Crystal record: HfZrMo2O8 (Pmmm)

This crystal was derived from HfZrTi2O8 (Pmm2; itself made from HfO2 by substitution) by replacing Ti by Mo.

PBEsol: plane-wave DFT (Quantum ESPRESSO), gave the structure
PET-OMat-S: machine-learned potential, relaxed for itself

Computing times, on virtual CPUs of a shared server
Method | k-points | One run
PBEsol (Quantum ESPRESSO) | 8×4×6 | 2.9 min on 16 CPUs
PET-OMat-S | n/a | under 1 s on 1 CPU
One run is the wall time to compute the 12-atom cell from scratch, at fixed geometry with those k-points, plus any analysis of its bands, orbitals and charges, which differs between methods.

The spins were started parallel, and another order may lie lower.

data_HfZrMo2O8
_symmetry_space_group_name_H-M 'Pmmm'
_symmetry_Int_Tables_number 47
_cell_length_a 3.521
_cell_length_b 4.967
_cell_length_c 7.043
_cell_angle_alpha 90
_cell_angle_beta 90
_cell_angle_gamma 90
loop_
_atom_site_label
_atom_site_fract_x
_atom_site_fract_y
_atom_site_fract_z
O1 0 0.2553 0.2486
O2 0.5 0.2544 0
O3 0.5 0.2565 0.5
Mo1 0.5 0.5 0.2493
Zr1 0 0 0.5
Hf1 0 0 0

Hf has 8 O at 2.16 to 2.17 Å; Zr has 8 O at 2.17 to 2.18 Å; Mo has 8 O at 2.14 Å.

Property | Method and value
Band gap (eV) | PBEsol gives 0.17
Formation energy (eV/atom) | PBEsol gives −2.609
Spin moment per atom (μB) | PBEsol gives 0.33
Volume per atom (Å³) | PBEsol gives 10.27, PET-OMat-S gives 10.74
Bulk modulus (GPa) | PET-OMat-S gives 251

The PBEsol gap is so narrow that the bands may be crossed or inverted.

At 0 K, PET-OMat-S finds a vibration that is very soft or unstable.